Relaxed structures: TiNbMo6

One point defect at a time was put into TiNbMo6: Mo vacancy (site 1 of 4); Ti-on-Mo antisite (site 4 of 4); H interstitial. The perfect cell has 32 atoms. Its lattice was held, and the atoms relaxed.

TiNbMo6 (Amm2), relaxed in PBEsol:
{"group": "Amm2", "cell": {"a": 4.445, "b": 6.286, "c": 8.878}, "sites": [["Mo", "2a", 0, 0, 0.4996], ["Mo", "2b", 0.5, 0, 0.2479], ["Mo", "4d", 0, 0.2473, 0.2495], ["Mo", "4e", 0.5, 0.2485, 0.5004], ["Nb", "2b", 0.5, 0, 0.7518], ["Ti", "2a", 0, 0, 0.0001]]}

A neutral Mo vacancy (site 1 of 4) in TiNbMo6 (Amm2), 32-atom cell, relaxed in r2SCAN:
{"group": "Cmm2", "cell": {"a": 8.965, "b": 12.661, "c": 8.934}, "sites": [["Mo", "2b", 0, 0.5, 0.5009], ["Mo", "4c", 0.25, 0.25, 0.2544], ["Mo", "4d", 0.2496, 0, 0.7515], ["Mo", "4e", 0, 0.1206, 0.7464], ["Mo", "4e", 0, 0.1261, 0.2527], ["Mo", "4e", 0, 0.2492, 0.0008], ["Mo", "4e", 0, 0.3734, 0.2518], ["Mo", "4e", 0, 0.3758, 0.7496], ["Mo", "8f", 0.2468, 0.1234, 0.5001], ["Mo", "8f", 0.2495, 0.1264, 0.9997], ["Nb", "4c", 0.25, 0.25, 0.7459], ["Nb", "4d", 0.2491, 0, 0.2486], ["Ti", "2a", 0, 0, 0.9998], ["Ti", "2b", 0, 0.5, 0.9997], ["Ti", "4e", 0, 0.2499, 0.4999]]}

A neutral Mo vacancy (site 1 of 4) in TiNbMo6 (Amm2), 32-atom cell, relaxed in PBEsol:
{"group": "Cmm2", "cell": {"a": 8.891, "b": 12.572, "c": 8.878}, "sites": [["Mo", "2b", 0, 0.5, 0.501], ["Mo", "4c", 0.25, 0.25, 0.2538], ["Mo", "4d", 0.2495, 0, 0.751], ["Mo", "4e", 0, 0.1209, 0.7465], ["Mo", "4e", 0, 0.126, 0.2523], ["Mo", "4e", 0, 0.2491, 0.0009], ["Mo", "4e", 0, 0.3736, 0.2518], ["Mo", "4e", 0, 0.3757, 0.7497], ["Mo", "8f", 0.2467, 0.1237, 0.5001], ["Mo", "8f", 0.2496, 0.126, 0.9997], ["Nb", "4c", 0.25, 0.25, 0.7466], ["Nb", "4d", 0.2488, 0, 0.2492], ["Ti", "2a", 0, 0, 0.9995], ["Ti", "2b", 0, 0.5, 0.9997], ["Ti", "4e", 0, 0.2499, 0.4997]]}

A neutral Ti-on-Mo antisite (site 4 of 4) in TiNbMo6 (Amm2), 32-atom cell, relaxed in r2SCAN:
32
Lattice="-4.4825 6.3307 0 4.4825 6.3307 0 0 0 -8.9338" pbc="T T T"
Mo -2.241 4.731 -8.932
Mo 2.241 4.735 -8.933
Ti 0.006 6.331 -8.932
Ti 4.476 6.331 -8.932
Mo -2.241 7.927 -8.928
Mo -0.004 1.562 -6.706
Nb 2.241 3.167 -6.684
Mo -0.017 4.765 -6.691
Mo -2.241 6.339 -6.734
Mo 2.241 6.325 -6.725
Mo 0.004 7.892 -6.706
Nb 2.241 9.476 -6.707
Mo 0.017 11.096 -6.691
Ti 0.028 3.152 -4.473
Ti -2.241 4.786 -4.464
Mo 2.241 4.755 -4.463
Mo 0.022 6.342 -4.467
Mo 4.46 6.342 -4.467
Mo -2.241 7.867 -4.465
Mo 2.241 7.903 -4.463
Ti -0.028 9.482 -4.473
Mo 2.241 3.172 -2.252
Mo -0.018 4.734 -2.252
Mo 0.018 11.065 -2.252
Mo 0 1.607 -2.235
Nb -2.241 6.348 -2.19
Nb 2.241 6.329 -2.209
Mo 0 7.937 -2.235
Mo 2.241 9.486 -2.235
Mo 0.008 3.167 -0.004
Mo 2.241 7.931 0
Mo -0.008 9.498 -0.004

A neutral Ti-on-Mo antisite (site 4 of 4) in TiNbMo6 (Amm2), 32-atom cell, relaxed in PBEsol:
32
Lattice="-4.4454 6.2862 0 4.4454 6.2862 0 0 0 -8.8783" pbc="T T T"
Mo -2.223 4.702 -8.876
Mo 2.223 4.706 -8.877
Ti 0.005 6.286 -8.875
Ti 4.44 6.286 -8.875
Mo -2.223 7.867 -8.873
Mo -0.004 1.552 -6.664
Mo -0.013 4.73 -6.653
Mo -2.223 6.293 -6.686
Mo 2.223 6.281 -6.679
Mo 0.004 7.839 -6.664
Nb 2.223 9.414 -6.664
Mo 0.013 11.016 -6.653
Nb 2.223 3.144 -6.647
Ti 0.025 3.131 -4.442
Ti -2.223 4.746 -4.437
Mo 2.223 4.719 -4.435
Mo 0.016 6.294 -4.441
Mo 4.429 6.294 -4.441
Mo -2.223 7.824 -4.438
Mo 2.223 7.849 -4.435
Ti -0.025 9.418 -4.442
Mo 0 1.593 -2.221
Mo 2.223 3.149 -2.232
Mo -0.014 4.701 -2.235
Nb -2.223 6.301 -2.185
Nb 2.223 6.285 -2.2
Mo 0 7.88 -2.221
Mo 2.223 9.422 -2.222
Mo 0.014 10.987 -2.235
Mo 0.007 3.144 -0.005
Mo 2.223 7.872 0
Mo -0.007 9.431 -0.005

A neutral H interstitial in TiNbMo6 (Amm2), 32-atom cell, relaxed in r2SCAN:
33
Lattice="-4.4825 6.3307 0 4.4825 6.3307 0 0 0 -8.9338" pbc="T T T"
H -1.092 5.544 -7.871
Mo 2.281 6.359 -6.755
Mo 0.028 1.595 -6.734
Nb -2.21 3.186 -6.708
Mo 0.072 4.772 -6.703
Mo -2.252 6.39 -6.711
Mo 0.037 7.927 -6.732
Nb -2.2 9.518 -6.709
Mo 0.031 11.123 -6.736
Ti 0.037 3.185 -4.492
Mo -2.208 4.783 -4.494
Mo 2.277 4.784 -4.494
Mo -4.455 6.354 -4.495
Mo 0.035 6.354 -4.498
Mo -2.209 7.932 -4.486
Mo 2.275 7.922 -4.497
Ti 0.038 9.522 -4.503
Mo 0.035 1.621 -2.272
Mo -2.208 3.183 -2.3
Mo 0.037 4.754 -2.272
Nb -2.208 6.355 -2.251
Mo 0.036 7.96 -2.277
Mo -2.207 9.524 -2.294
Mo 0.032 11.082 -2.275
Nb 2.278 6.354 -2.249
Mo -2.243 4.735 -0.071
Ti 0.072 6.386 -0.07
Mo 0.044 3.176 -0.047
Mo 2.277 4.758 -0.032
Ti -4.451 6.353 -0.038
Mo -2.212 7.954 -0.034
Mo 2.283 7.953 -0.03
Mo 0.024 9.515 -0.038

A neutral H interstitial in TiNbMo6 (Amm2), 32-atom cell, relaxed in PBEsol:
33
Lattice="-4.4454 6.2862 0 4.4454 6.2862 0 0 0 -8.8783" pbc="T T T"
H -1.082 5.512 -7.821
Mo 0.026 1.586 -6.692
Nb -2.192 3.165 -6.67
Mo 0.074 4.734 -6.659
Mo -2.235 6.346 -6.663
Mo 2.263 6.314 -6.709
Mo 0.036 7.871 -6.691
Nb -2.181 9.449 -6.671
Mo 0.03 11.042 -6.694
Ti 0.036 3.162 -4.461
Mo -2.19 4.746 -4.465
Mo 2.259 4.746 -4.467
Mo -4.418 6.31 -4.469
Mo 0.035 6.309 -4.471
Mo -2.191 7.881 -4.457
Mo 2.256 7.87 -4.469
Ti 0.038 9.455 -4.472
Mo 0.035 1.608 -2.258
Mo -2.19 3.159 -2.283
Mo 0.036 4.722 -2.258
Mo 0.036 7.902 -2.264
Mo -2.189 9.457 -2.275
Mo 0.032 11.006 -2.261
Nb -2.19 6.311 -2.241
Nb 2.259 6.309 -2.24
Mo -2.227 4.703 -0.072
Ti 0.074 6.342 -0.07
Mo 0.042 3.156 -0.047
Mo 2.259 4.727 -0.032
Ti -4.415 6.309 -0.035
Mo -2.194 7.894 -0.034
Mo 2.265 7.894 -0.031
Mo 0.023 9.447 -0.039
